Relaxed structures: Mn3Ag2Zn5

In Mn3Ag2Zn5, every Zn atom was replaced by Al or Cu. Each began in the structure of Mn3Ag2Zn5, and the atoms and the lattice relaxed within its symmetry.

Mn3Ag2Cu5 (P4/mmm), held on the lattice of Mn3Ag2Zn5, spin-polarized, relaxed in PBEsol (GPAW):
{"group": "P4/mmm", "cell": {"a": 2.764, "c": 17.956}, "sites": [["Ag", "2g", 0, 0, 0.3933], ["Cu", "1d", 0.5, 0.5, 0.5], ["Cu", "2h", 0.5, 0.5, 0.0951], ["Cu", "2h", 0.5, 0.5, 0.2852], ["Mn", "1a", 0, 0, 0], ["Mn", "2g", 0, 0, 0.1908]]}
